Relaxed structures: TaNbO5

One point defect at a time was put into TaNbO5: O vacancy (next to 1 Nb and 1 Ta); O interstitial. The perfect cell has 28 atoms. Its lattice was held, and the atoms relaxed.

A neutral O vacancy (next to 1 Nb and 1 Ta) in TaNbO5 (Pmc21), 28-atom cell, relaxed in PBEsol (VASP):
27
Lattice="6.1945 3.7845 0 6.1945 -3.7845 0 0 0 -7.3331" pbc="T T T"
Ta 3.334 0 -7.273
O 11.497 0 -7.332
Ta 9.397 0 -7.077
O 1.597 0 -6.269
O 7.726 0 -6.189
Nb 12.283 0 -5.529
Nb 5.952 0 -5.308
O 5.882 -1.914 -5.163
O 3.951 0 -5.219
O 10.159 0 -5.225
O 5.882 1.914 -5.163
O 8.934 -1.895 -3.755
O 8.934 1.895 -3.755
O 0.793 0 -3.64
Nb 2.807 0 -3.582
O 7.022 0 -3.59
Nb 9.142 0 -3.541
O 10.741 0 -2.589
Ta 0.118 0 -1.781
Ta 6.446 0 -1.694
O 2.161 0 -1.566
O 6.342 -1.89 -1.532
O 8.376 0 -1.538
O 6.342 1.89 -1.532
O 3.387 -1.911 -0.095
O 3.387 1.911 -0.095
O 5.33 0 -0.006

A neutral O interstitial in TaNbO5 (Pmc21), 28-atom cell, relaxed in PBEsol (VASP):
29
Lattice="6.1945 3.7845 0 6.1945 -3.7845 0 0 0 -7.3331" pbc="T T T"
O 11.463 -0.069 -7.27
O 5.269 0.069 -7.27
Ta 3.244 0.029 -7.098
Ta 9.439 -0.029 -7.098
O 8.631 1.892 -6.996
O 7.658 -0.279 -6.191
O 1.463 0.279 -6.191
Nb 6.031 -0.032 -5.355
Nb 12.226 0.032 -5.355
O 3.874 0.004 -5.234
O 10.068 -0.004 -5.234
O 5.923 1.892 -5.152
O 5.69 -1.892 -5.02
O 8.929 -1.892 -3.7
O 8.905 1.892 -3.712
O 0.808 0.015 -3.567
O 7.002 -0.015 -3.567
Nb 2.907 0 -3.435
Nb 9.101 0 -3.435
O 4.59 0.002 -2.587
O 10.784 -0.002 -2.587
Ta 0.134 0.001 -1.687
Ta 6.329 -0.001 -1.687
O 2.173 0.017 -1.514
O 8.368 -0.017 -1.514
O 6.45 1.892 -1.452
O 6.413 -1.892 -1.36
O 3.701 -1.892 -0.446
O 3.332 1.892 -0.052
